Relaxed structures: Ag3In

Films of Ag3In with (311) faces were cut to different thicknesses. Each has the bulk's composition, and bare surfaces. The in-plane lattice was held at the bulk's, and all atoms relaxed.

The (311) surface of Ag3In (Pm-3m), 3.7 Å film, relaxed in r2SCAN (VASP):
12
Lattice="5.9227 0 0 -2.9614 9.8217 0 0 0 15.4953" pbc="T T F"
In 0 7.278 6.319
Ag 2.961 7.359 6.443
Ag 1.449 2.238 6.774
Ag 4.474 2.238 6.774
Ag 0 4.464 7.748
In 2.961 4.464 7.748
Ag -1.481 9.375 7.748
Ag 1.481 9.375 7.748
Ag -1.449 6.691 8.721
Ag 1.449 6.691 8.721
Ag 2.961 1.57 9.052
In 0 1.651 9.177

The (311) surface of Ag3In (Pm-3m), 3.7 Å film, relaxed in PBEsol (VASP):
12
Lattice="5.8519 0 0 -2.9259 9.7043 0 0 0 15.4953" pbc="T T F"
In 0 7.157 6.387
Ag 2.926 7.226 6.514
Ag 1.432 2.214 6.721
Ag 4.419 2.214 6.721
Ag 0 4.411 7.748
In 2.926 4.411 7.748
Ag -1.463 9.263 7.748
Ag 1.463 9.263 7.748
Ag -1.432 6.608 8.774
Ag 1.432 6.608 8.774
Ag 2.926 1.596 8.981
In 0 1.665 9.108

The (311) surface of Ag3In (Pm-3m), 5.0 Å film, relaxed in r2SCAN (VASP):
16
Lattice="5.9227 0 0 -2.9614 9.8217 0 0 0 16.7429" pbc="T T F"
In 0 7.521 6.315
Ag 2.961 7.462 6.474
Ag 1.444 2.278 7.097
Ag 4.478 2.278 7.097
In 2.961 4.672 7.11
Ag 0 4.751 7.263
Ag -1.493 9.434 7.877
Ag 1.493 9.434 7.877
Ag -1.493 6.638 8.865
Ag 1.493 6.638 8.865
Ag 2.961 1.499 9.48
In 0 1.579 9.632
Ag 1.517 3.972 9.646
Ag 4.406 3.972 9.646
Ag 2.961 8.61 10.269
In 0 8.551 10.428

The (311) surface of Ag3In (Pm-3m), 5.0 Å film, relaxed in PBEsol (VASP):
16
Lattice="5.8519 0 0 -2.9259 9.7043 0 0 0 16.7429" pbc="T T F"
In 0 7.416 6.346
Ag 2.926 7.37 6.499
Ag 1.431 2.254 7.115
Ag 4.421 2.254 7.115
In 2.926 4.623 7.115
Ag 0 4.69 7.282
Ag -1.476 9.322 7.874
Ag 1.476 9.322 7.874
Ag -1.476 6.558 8.869
Ag 1.476 6.558 8.869
Ag 2.926 1.485 9.461
In 0 1.552 9.628
Ag 1.495 3.921 9.628
Ag 4.357 3.921 9.628
Ag 2.926 8.51 10.244
In 0 8.464 10.397

The (311) surface of Ag3In (Pm-3m), 6.2 Å film, relaxed in r2SCAN (VASP):
20
Lattice="5.9227 0 0 -2.9614 9.8217 0 0 0 17.9905" pbc="T T F"
In 0 7.361 6.465
Ag 1.471 2.3 6.63
Ag 4.452 2.3 6.63
Ag 2.961 7.341 6.619
In 2.961 4.584 7.452
Ag 0 4.596 7.636
Ag -1.47 9.459 7.761
Ag 1.47 9.459 7.761
In 0 1.786 8.995
Ag 2.961 1.786 8.995
Ag -1.481 6.697 8.995
Ag 1.481 6.697 8.995
Ag 1.491 3.934 10.23
Ag 4.432 3.934 10.23
Ag 2.961 8.797 10.355
In 0 8.809 10.539
Ag 1.471 1.272 11.361
Ag 4.452 1.272 11.361
Ag 0 6.052 11.372
In 2.961 6.032 11.525

The (311) surface of Ag3In (Pm-3m), 6.2 Å film, relaxed in PBEsol (VASP):
20
Lattice="5.8519 0 0 -2.9259 9.7043 0 0 0 17.9905" pbc="T T F"
In 0 7.237 6.496
Ag 1.453 2.251 6.647
Ag 4.399 2.251 6.647
Ag 2.926 7.228 6.646
In 2.926 4.504 7.493
Ag 0 4.515 7.676
Ag -1.454 9.333 7.767
Ag 1.454 9.333 7.767
In 0 1.764 8.995
Ag 2.926 1.764 8.995
Ag -1.463 6.617 8.995
Ag 1.463 6.617 8.995
Ag 1.472 3.9 10.224
Ag 4.38 3.9 10.224
Ag 2.926 8.718 10.314
In 0 8.729 10.497
Ag 1.453 1.278 11.343
Ag 4.399 1.278 11.343
Ag 0 6.005 11.345
In 2.926 5.996 11.495

The (311) surface of Ag3In (Pm-3m), 7.5 Å film, relaxed in r2SCAN (VASP):
24
Lattice="5.9227 0 0 -2.9614 9.8217 0 0 0 19.2382" pbc="T T F"
In 0 7.383 6.521
Ag 1.488 2.395 6.699
Ag 4.434 2.395 6.699
Ag 2.961 7.38 6.683
In 2.961 4.654 7.421
Ag 0 4.698 7.554
Ag -1.483 9.563 7.64
Ag 1.483 9.563 7.64
Ag 2.961 1.789 9.12
In 0 1.851 9.093
Ag -1.501 6.662 9.103
Ag 1.501 6.662 9.103
Ag 1.501 4.052 10.135
Ag 4.422 4.052 10.135
In 0 8.864 10.145
Ag 2.961 8.926 10.118
Ag 1.483 1.151 11.599
Ag 4.44 1.151 11.599
Ag 0 6.017 11.685
In 2.961 6.061 11.817
Ag -1.488 8.32 12.539
Ag 1.488 8.32 12.539
Ag 2.961 3.335 12.555
In 0 3.332 12.717

The (311) surface of Ag3In (Pm-3m), 7.5 Å film, relaxed in PBEsol (VASP):
24
Lattice="5.8519 0 0 -2.9259 9.7043 0 0 0 19.2382" pbc="T T F"
In 0 7.253 6.548
Ag 1.465 2.333 6.718
Ag 4.386 2.333 6.718
Ag 2.926 7.263 6.71
In 2.926 4.57 7.463
Ag 0 4.604 7.61
Ag -1.466 9.422 7.664
Ag 1.466 9.422 7.664
In 0 1.806 9.098
Ag 2.926 1.772 9.111
Ag -1.477 6.586 9.103
Ag 1.477 6.586 9.103
Ag 1.477 4 10.136
Ag 4.375 4 10.136
In 0 8.78 10.14
Ag 2.926 8.814 10.127
Ag 1.466 1.164 11.574
Ag 4.386 1.164 11.574
Ag 0 5.983 11.628
In 2.926 6.017 11.775
Ag 2.926 3.324 12.528
Ag -1.465 8.253 12.521
Ag 1.465 8.253 12.521
In 0 3.333 12.691
